Crystal record: NiCoPt6 (P4mm)

NiCoPt6 was modelled from MnCoPt6 (P4/mmm; itself made from FePt3 by substitution) by replacing Mn by Ni.

Method
Structure relaxed by PBEsol in a DFT program. Relaxed separately: the machine-learned potential SevenNet-l3i5.

Computing times, on virtual CPUs of a shared Intel Xeon (Granite Rapids) server
Method | k-points | One run
PBEsol | 8×8×2 | 2.3 min on 12 CPUs
SevenNet-l3i5 | n/a | 1.7 s on 1 CPU
One run is the wall time to compute the 16-atom cell from scratch, at fixed geometry with those k-points, plus any analysis of its bands, orbitals and charges, which differs between methods.

To within 0.02 Å, the relaxed crystal has the higher symmetry P4/mmm. In a test of crystals so near a higher symmetry, about one in twenty had stopped over 1 meV per atom short of its minimum. The density of states is a broadened average over interpolated bands, and can be 20% or more from the value at the Fermi level itself. Bulk NiCoPt6 was computed with one antiparallel order, which can lower its symmetry. At its relaxed geometry under PBEsol, the parallel order ends about 25 meV per magnetic atom lower, so the moment, gap and stability given are not the ground state's.

Structure
The crystal is tetragonal, P4mm (No. 99), with a = 3.824 Å, c = 7.660 Å. Its sites are Ni 1a (0, 0, 0.499); Co 1a (0, 0, 0.000); Pt 1b (1/2, 1/2, 0.000), 2c (0, 1/2, 0.249), 1b (1/2, 1/2, 0.500), 2c (0, 1/2, 0.751).

Properties
Property | Method and value
Formation energy (eV/atom) | PBEsol gives −0.060, SevenNet-l3i5 gives −0.072
Volume per atom (Å³) | PBEsol gives 14.00, SevenNet-l3i5 gives 14.65
Bulk modulus (GPa) | SevenNet-l3i5 gives 238
Density of states within 0.4 eV of E_F (states/eV per atom) | PBEsol gives 1.43

It has no band gap in PBEsol, and the states at the Fermi level are mainly Pt d and Co d.

Stability
At 0 K, SevenNet-l3i5 finds no imaginary vibration in a supercell of 64 atoms.